Relaxed structures: FeCo2B

In FeCo2B, every Co atom was replaced by Ni or Pt. Each began in the structure of FeCo2B, and the atoms and the lattice relaxed within its symmetry.

FePt2B (Pnma), held on the lattice of FeCo2B, spin-polarized, relaxed in PBEsol (VASP):
{"group": "Pnma", "cell": {"a": 5.198, "b": 6.485, "c": 4.348}, "sites": [["B", "4c", 0.1254, 0.75, 0.4765], ["Fe", "4c", 0.0275, 0.25, 0.1296], ["Pt", "8d", 0.1804, 0.0617, 0.6711]]}
